Relaxed structures: PdTeSe

One point defect at a time was put into PdTeSe: Pd vacancy; H interstitial. The perfect cell has 27 atoms. Its lattice was held, and the atoms relaxed.

A neutral Pd vacancy in PdTeSe (P3m1), 27-atom cell, relaxed in PBE (VASP):
{"group": "R3m", "cell": {"a": 11.871, "c": 15.057}, "sites": [["Pd", "3a", 0, 0, 0.226], ["Pd", "3a", 0, 0, 0.5551], ["Pd", "18c", 0.0018, 0.3347, 0.225], ["Se", "9b", 0.2052, 0.4104, 0.6569], ["Se", "9b", 0.2195, 0.1098, 0.3134], ["Se", "9b", 0.2215, 0.443, 0.3043], ["Te", "9b", 0.096, 0.548, 0.4583], ["Te", "9b", 0.11, 0.2199, 0.4592], ["Te", "9b", 0.1103, 0.5552, 0.8003]]}

A neutral H interstitial in PdTeSe (P3m1), 27-atom cell, relaxed in PBE (VASP):
28
Lattice="5.9354 -3.4268 5.0191 0 -6.8537 -5.0191 5.9354 3.4268 -5.0191" pbc="T T T"
Te 5.985 -3.48 -6.483
Pd 4.014 -4.618 -5.06
Pd 7.957 -4.625 -5.063
Pd 5.979 -1.199 -5.063
Se 2.042 -5.756 -3.786
Se 9.95 -5.774 -3.837
Se 5.991 -5.74 -3.787
Se 4.03 -2.345 -3.787
Se 7.97 -2.334 -3.788
Se 5.98 1.102 -3.837
Te 5.912 -3.522 -1.56
Te 3.983 -6.925 -1.464
Te 2 -3.491 -1.464
Te 7.977 -6.872 -1.432
Te 9.907 -3.468 -1.421
Te 4.043 -0.059 -1.432
Te 7.956 -0.089 -1.421
Pd 5.996 -8.038 -0.058
Pd 3.983 -4.636 -0.067
Pd 2.043 -1.191 -0.058
Pd 10.009 -1.156 -0.083
Pd 7.916 -4.641 -0.046
Pd 5.945 -1.227 -0.046
Se 5.958 -5.794 1.195
Se 3.968 -2.346 1.195
H 9.005 -1.736 1.199
Se 7.596 -2.55 1.369
Te 6.05 -3.442 3.555
